Crystal record: Sr2CuSO2 (Immm)

Sr2CuSO2 was modelled from Sr2CuO3 (Immm) by replacing 33.3% of the O by S in an ordered pattern.

r2SCAN: meta-GGA DFT (VASP), gave the structure
PBEsol: plane-wave DFT (VASP), relaxed for itself
MACE-MPA-0: machine-learned potential, relaxed for itself

Computing times, on virtual CPUs of a shared Intel Xeon server
Method | k-points | One run
r2SCAN (VASP) | 10×10×10 | not given
r2SCAN (GPAW) | 10×10×10 | 21 min on 6 CPUs
PBEsol (VASP) | 10×10×10 | not given
MS-PBEl (VASP) | 10×10×10 | not given
MACE-MPA-0 | n/a | under 1 s on 1 CPU
PBEsol+DMFT (w2dynamics) | 10×10×10 | not given
One run is the wall time to compute the 6-atom cell from scratch, at fixed geometry with those k-points, plus any analysis of its bands, orbitals and charges, which differs between methods. DMFT's k-points and times are for primitive cells, which can have fewer atoms, and one run covers its bands and all the iterations of its loop.

A machine-learned potential finds that this structure, once disturbed, distorts and gains at least 159 meV per atom. The formation energy's elemental references include the S8 molecule. The density of states is a broadened average over interpolated bands, and can be 20% or more from the value at the Fermi level itself.

Orthorhombic, Immm (No. 71), with a = 3.775 Å, b = 4.344 Å, c = 13.163 Å
S 2d (0, 1/2, 0)
O 4i (0, 0, 0.1551)
Cu 2a (0, 0, 0)
Sr 4i (0, 0, 0.3392)

Formation energy (eV/atom): r2SCAN gives −1.873, PBEsol gives −1.729, MACE-MPA-0 gives −1.762
Volume per atom (Å³): r2SCAN gives 17.99, PBEsol gives 17.59, MACE-MPA-0 gives 18.40
Density of states within 0.4 eV of E_F (states/eV per atom): r2SCAN gives 0.14, PBEsol gives 0.14

It has no band gap in r2SCAN, and the states at the Fermi level are mainly Cu d and O p. The hybrid HSE06 in the program VASP has no result, as it failed a test of convergence. Dynamical mean-field theory (PBEsol+DMFT in w2dynamics; U = 9.4 eV and J = 0.98 eV on Cu d; a static U of 8 eV on O p and 3 eV on S p) describes the paramagnet at 600 K. Such results depend on U and J, and some true Mott insulators stay metals. The paramagnet is a Fermi liquid. It has a mass enhancement of 1.0 and no large unscreened d moment.

At 0 K, MACE-MPA-0 finds it unstable against strain.